Relaxed structures: LaTaN2O

In LaTaN2O, every La atom was replaced by Y or Lu. Each began in the structure of LaTaN2O, and the atoms and the lattice relaxed within its symmetry.

LaTaN2O (Pmc21), relaxed in WC (Quantum ESPRESSO):
{"group": "Pmc2_1", "cell": {"a": 4.08, "b": 5.65, "c": 5.699}, "sites": [["La", "2a", 0, 0.2525, 0.9972], ["N", "2a", 0, 0.217, 0.4514], ["N", "2b", 0.5, 0.4569, 0.757], ["O", "2b", 0.5, 0.0634, 0.142], ["Ta", "2b", 0.5, 0.2564, 0.4826]]}

LaTaN2O (Pmc21), relaxed in vdW-DF3-opt2 (Quantum ESPRESSO):
{"group": "Pmc2_1", "cell": {"a": 4.095, "b": 5.673, "c": 5.716}, "sites": [["La", "2a", 0, 0.2517, 0.9964], ["N", "2a", 0, 0.2171, 0.4523], ["N", "2b", 0.5, 0.4565, 0.7575], ["O", "2b", 0.5, 0.0641, 0.1417], ["Ta", "2b", 0.5, 0.2569, 0.4823]]}

LaTaN2O (Pmc21), relaxed in r2SCAN+rVV10 (our DFT code):
{"group": "Pmc2_1", "cell": {"a": 4.082, "b": 5.665, "c": 5.71}, "sites": [["La", "2a", 0, 0.2495, 0.9961], ["N", "2a", 0, 0.218, 0.452], ["N", "2b", 0.5, 0.4577, 0.7554], ["O", "2b", 0.5, 0.0603, 0.144], ["Ta", "2b", 0.5, 0.2581, 0.4827]]}

YTaN2O (Pmc21), relaxed in HSE06 (our DFT code):
{"group": "Pmc2_1", "cell": {"a": 3.948, "b": 5.556, "c": 5.714}, "sites": [["N", "2a", 0, 0.1975, 0.4303], ["N", "2b", 0.5, 0.4411, 0.7711], ["O", "2b", 0.5, 0.074, 0.1249], ["Ta", "2b", 0.5, 0.2605, 0.4859], ["Y", "2a", 0, 0.2304, 0.018]]}

YTaN2O (Pmc21), relaxed in WC (Quantum ESPRESSO):
{"group": "Pmc2_1", "cell": {"a": 3.952, "b": 5.538, "c": 5.69}, "sites": [["N", "2a", 0, 0.1959, 0.4298], ["N", "2b", 0.5, 0.4393, 0.7745], ["O", "2b", 0.5, 0.0765, 0.1253], ["Ta", "2b", 0.5, 0.2592, 0.4847], ["Y", "2a", 0, 0.233, 0.0158]]}

YTaN2O (Pmc21), relaxed in vdW-DF3-opt2 (Quantum ESPRESSO):
{"group": "Pmc2_1", "cell": {"a": 3.968, "b": 5.559, "c": 5.701}, "sites": [["N", "2a", 0, 0.1963, 0.4301], ["N", "2b", 0.5, 0.4383, 0.7757], ["O", "2b", 0.5, 0.0771, 0.1253], ["Ta", "2b", 0.5, 0.2597, 0.4844], ["Y", "2a", 0, 0.2323, 0.0147]]}

LuTaN2O (Pmc21), relaxed in HSE06 (our DFT code):
{"group": "Pmc2_1", "cell": {"a": 3.912, "b": 5.554, "c": 5.698}, "sites": [["Lu", "2a", 0, 0.2176, 0.0186], ["N", "2a", 0, 0.1926, 0.4241], ["N", "2b", 0.5, 0.4345, 0.7786], ["O", "2b", 0.5, 0.0735, 0.1234], ["Ta", "2b", 0.5, 0.2645, 0.4855]]}

LuTaN2O (Pmc21), relaxed in r2SCAN+rVV10 (our DFT code):
{"group": "Pmc2_1", "cell": {"a": 3.908, "b": 5.536, "c": 5.67}, "sites": [["Lu", "2a", 0, 0.2176, 0.0162], ["N", "2a", 0, 0.1912, 0.4228], ["N", "2b", 0.5, 0.431, 0.7829], ["O", "2b", 0.5, 0.0754, 0.1236], ["Ta", "2b", 0.5, 0.2644, 0.4848]]}

LuTaN2O (Pmc21), held on the lattice of LaTaN2O, relaxed in HSE06 (our DFT code):
{"group": "Pmc2_1", "cell": {"a": 4.071, "b": 5.667, "c": 5.742}, "sites": [["Lu", "2a", 0, 0.2043, 0.0286], ["N", "2a", 0, 0.1953, 0.4285], ["N", "2b", 0.5, 0.443, 0.7685], ["O", "2b", 0.5, 0.0693, 0.1185], ["Ta", "2b", 0.5, 0.267, 0.4859]]}

LuTaN2O (Pmc21), held on the lattice of LaTaN2O, relaxed in PBEsol (our DFT code):
{"group": "Pmc2_1", "cell": {"a": 4.07, "b": 5.642, "c": 5.698}, "sites": [["Lu", "2a", 0, 0.2047, 0.0263], ["N", "2a", 0, 0.1927, 0.4271], ["N", "2b", 0.5, 0.4394, 0.7742], ["O", "2b", 0.5, 0.0731, 0.1189], ["Ta", "2b", 0.5, 0.266, 0.4838]]}

LuTaN2O (Pmc21), held on the lattice of LaTaN2O, relaxed in r2SCAN (our DFT code):
{"group": "Pmc2_1", "cell": {"a": 4.083, "b": 5.685, "c": 5.746}, "sites": [["Lu", "2a", 0, 0.2009, 0.0288], ["N", "2a", 0, 0.1946, 0.4271], ["N", "2b", 0.5, 0.4413, 0.771], ["O", "2b", 0.5, 0.0691, 0.1175], ["Ta", "2b", 0.5, 0.2682, 0.4858]]}
